Relaxed structures: WMoSe2Te2

Biaxial strain was applied to WMoSe2Te2 in the (0001) plane. Positive strain is tensile. Indices refer to the conventional cell of the ordered crystal (P-6m2). The atoms and the rest of the lattice relaxed, so that the only stress is the imposed one.

WMoSe2Te2 (P-6m2), -0.75% biaxial strain in the (0001) plane, relaxed in r2SCAN+D3(BJ) (VASP):
{"group": "P-6m2", "cell": {"a": 3.39, "c": 13.603}, "sites": [["Mo", "1a", 0, 0, 0], ["Se", "2h", "1/3", "2/3", 0.1198], ["Te", "2g", 0, 0, 0.3633], ["W", "1d", "1/3", "2/3", 0.5]]}

WMoSe2Te2 (P-6m2), +0.75% biaxial strain in the (0001) plane, relaxed in r2SCAN+D3(BJ) (VASP):
{"group": "P-6m2", "cell": {"a": 3.441, "c": 13.51}, "sites": [["Mo", "1a", 0, 0, 0], ["Se", "2h", "1/3", "2/3", 0.1194], ["Te", "2g", 0, 0, 0.364], ["W", "1d", "1/3", "2/3", 0.5]]}

WMoSe2Te2 (P-6m2), +0.75% biaxial strain in the (0001) plane, relaxed in PBE+D3(BJ) (VASP):
{"group": "P-6m2", "cell": {"a": 3.413, "c": 13.168}, "sites": [["Mo", "1a", 0, 0, 0], ["Se", "2h", "1/3", "2/3", 0.1239], ["Te", "2g", 0, 0, 0.3585], ["W", "1d", "1/3", "2/3", 0.5]]}

WMoSe2Te2 (P-6m2), +1.5% biaxial strain in the (0001) plane, relaxed in r2SCAN+D3(BJ) (VASP):
{"group": "P-6m2", "cell": {"a": 3.467, "c": 13.464}, "sites": [["Mo", "1a", 0, 0, 0], ["Se", "2h", "1/3", "2/3", 0.1193], ["Te", "2g", 0, 0, 0.3643], ["W", "1d", "1/3", "2/3", 0.5]]}

WMoSe2Te2 (P-6m2), +1.5% biaxial strain in the (0001) plane, relaxed in PBE+D3(BJ) (VASP):
{"group": "P-6m2", "cell": {"a": 3.438, "c": 13.126}, "sites": [["Mo", "1a", 0, 0, 0], ["Se", "2h", "1/3", "2/3", 0.1236], ["Te", "2g", 0, 0, 0.3589], ["W", "1d", "1/3", "2/3", 0.5]]}

WMoSe2Te2 (P-6m2), +1.5% biaxial strain in the (0001) plane, other dimensions held, relaxed in r2SCAN+D3(BJ) (VASP):
{"group": "P-6m2", "cell": {"a": 3.467, "c": 13.556}, "sites": [["Mo", "1a", 0, 0, 0], ["Se", "2h", "1/3", "2/3", 0.1186], ["Te", "2g", 0, 0, 0.3651], ["W", "1d", "1/3", "2/3", 0.5]]}

WMoSe2Te2 (P-6m2), +1.5% biaxial strain in the (0001) plane, other dimensions held, relaxed in PBE+D3(BJ) (VASP):
{"group": "P-6m2", "cell": {"a": 3.438, "c": 13.209}, "sites": [["Mo", "1a", 0, 0, 0], ["Se", "2h", "1/3", "2/3", 0.123], ["Te", "2g", 0, 0, 0.3596], ["W", "1d", "1/3", "2/3", 0.5]]}
